Crystal record: Fe2Pt7 (P-31m)

Fe2Pt7 was built from Fe2Ni7 (P-31m) by replacing Ni by Pt.

PBEsol: plane-wave DFT (VASP), gave the structure
MACE-MPA-0: machine-learned potential, relaxed for itself
r2SCAN: meta-GGA DFT (Quantum ESPRESSO), at the PBEsol geometry

Computing times, on virtual CPUs of a shared AMD EPYC server
Method | k-points | One run
PBEsol (VASP) | 8×8×5 | not given
r2SCAN (Quantum ESPRESSO) | 8×8×5 | 10 min on 16 CPUs
OFR2 (VASP) | 8×8×5 | not given
MACE-MPA-0 | n/a | under 1 s on 1 CPU
PBEsol+DMFT (w2dynamics) | 10×10×6 | not given
One run is the wall time to compute the 9-atom cell from scratch, at fixed geometry with those k-points, plus any analysis of its bands, orbitals and charges, which differs between methods. DMFT's k-points and times are for primitive cells, which can have fewer atoms, and one run covers its bands and all the iterations of its loop.

The density of states is a broadened average over interpolated bands, and can be 20% or more from the value at the Fermi level itself. Bulk Fe2Pt7 was computed with parallel spins. At its relaxed geometry under PBEsol, one antiparallel start ends about 75 meV per magnetic atom higher, and no other order was tried.

data_Fe2Pt7
_symmetry_space_group_name_H-M 'P-31m'
_symmetry_Int_Tables_number 162
_cell_length_a 4.74
_cell_length_b 4.74
_cell_length_c 6.668
_cell_angle_alpha 90
_cell_angle_beta 90
_cell_angle_gamma 120
loop_
_atom_site_label
_atom_site_fract_x
_atom_site_fract_y
_atom_site_fract_z
Fe1 0.3333 0.6667 0
Pt1 0 0 0
Pt2 0 0.3396 0.323

Property | Method and value
Formation energy (eV/atom) | PBEsol gives −0.135, MACE-MPA-0 gives −0.148
Spin moment per atom (μB) | PBEsol gives 0.92, r2SCAN gives 1.03
Volume per atom (Å³) | PBEsol gives 14.42, MACE-MPA-0 gives 15.05
Bulk modulus (GPa) | MACE-MPA-0 gives 235
Density of states at E_F (states/eV per atom) | PBEsol gives 0.88, r2SCAN gives 0.60

It has no band gap in PBEsol, and the states at the Fermi level are mainly Pt d and Fe d. Dynamical mean-field theory (PBEsol+DMFT in w2dynamics; U = 6.6 eV and J = 0.82 eV on Fe d) describes the paramagnet at 600 K. Such results depend on U and J. The paramagnet is a bad metal, in which d electrons of Fe scatter too strongly to form quasiparticles, so it has no mass enhancement. It has unscreened d moments of up to 2.8 μB.

A sample of this composition has been made, with a cell that fits Fm-3m (Cabri et al., 1975).

At 0 K, MACE-MPA-0 finds no imaginary vibration in a supercell of 72 atoms.